Relaxed structures: Ru2IrCo

The amount of Ni in Ru2IrCo was varied, by putting it in place of one Ir atom in cells of 32 and 16 atoms. In each cell the atoms and the lattice relaxed.

Ni substituting for Ir in Ru2IrCo (P-6m2), 12.5% Ni, spin-polarized, relaxed in PBEsol:
{"group": "P3m1", "cell": {"a": 5.324, "c": 16.591}, "sites": [["Co", "1a", 0, 0, 0.1202], ["Co", "1a", 0, 0, 0.8807], ["Co", "3d", 0.0019, 0.501, 0.8808], ["Co", "3d", 0.501, 0.0021, 0.1203], ["Ir", "1a", 0, 0, 0.6298], ["Ir", "3d", 0.0002, 0.5001, 0.6298], ["Ir", "3d", 0.0005, 0.5003, 0.369], ["Ni", "1a", 0, 0, 0.3694], ["Ru", "1b", "1/3", "2/3", 0.0013], ["Ru", "1b", "1/3", "2/3", 0.2406], ["Ru", "1b", "1/3", "2/3", 0.4978], ["Ru", "1b", "1/3", "2/3", 0.7602], ["Ru", "3d", 0.3289, 0.1645, 0.2398], ["Ru", "3d", 0.3307, 0.1654, 0.4991], ["Ru", "3d", 0.3329, 0.1664, 0.7612], ["Ru", "3d", 0.3332, 0.1666, 0.0001]]}

Ni substituting for Ir in Ru2IrCo (P-6m2), 12.5% Ni, spin-polarized, relaxed in r2SCAN (doubtful):
{"group": "P3m1", "cell": {"a": 5.355, "c": 16.767}, "sites": [["Co", "1a", 0, 0, 0.1211], ["Co", "1a", 0, 0, 0.8788], ["Co", "3d", 0.0017, 0.5009, 0.8795], ["Co", "3d", 0.503, 0.006, 0.122], ["Ir", "1a", 0, 0, 0.6286], ["Ir", "3d", 0.0001, 0.5001, 0.6287], ["Ir", "3d", 0.0009, 0.5005, 0.3697], ["Ni", "1a", 0, 0, 0.3716], ["Ru", "1b", "1/3", "2/3", 0.0023], ["Ru", "1b", "1/3", "2/3", 0.2426], ["Ru", "1b", "1/3", "2/3", 0.4979], ["Ru", "1b", "1/3", "2/3", 0.7577], ["Ru", "3d", 0.3269, 0.1634, 0.242], ["Ru", "3d", 0.3308, 0.1654, 0.4989], ["Ru", "3d", 0.3331, 0.1666, 0.7588], ["Ru", "3d", 0.3337, 0.1669, 0.0002]]}

Ni substituting for Ir in Ru2IrCo (P-6m2), 25% Ni, spin-polarized, relaxed in PBEsol:
16
Lattice="2.6599 0 0 -1.3299 2.3035 0 0 0 32.979" pbc="T T T"
Ru 0 1.536 0.106
Co 1.33 0.768 2.1
Ru 0 1.536 4.064
Ni 1.33 0.768 6.086
Ru 0 1.536 8.115
Ir 1.33 0.768 10.268
Ru 0 1.536 12.448
Co 1.33 0.768 14.443
Ru 0 1.536 16.429
Co 1.33 0.768 18.414
Ru 0 1.536 20.404
Ir 1.33 0.768 22.576
Ru 0 1.536 24.755
Ir 1.33 0.768 26.934
Ru 0 1.536 29.105
Co 1.33 0.768 31.095

Ni substituting for Ir in Ru2IrCo (P-6m2), 25% Ni, spin-polarized, relaxed in r2SCAN (doubtful):
16
Lattice="2.6746 0 0 -1.3373 2.3162 0 0 0 33.344" pbc="T T T"
Ru 0 1.544 0.119
Co 1.337 0.772 2.151
Ru 0 1.544 4.145
Ni 1.337 0.772 6.164
Ru 0 1.544 8.198
Ir 1.337 0.772 10.36
Ru 0 1.544 12.543
Co 1.337 0.772 14.572
Ru 0 1.544 16.609
Co 1.337 0.772 18.643
Ru 0 1.544 20.67
Ir 1.337 0.772 22.845
Ru 0 1.544 25.031
Ir 1.337 0.772 27.218
Ru 0 1.544 29.392
Co 1.337 0.772 31.42
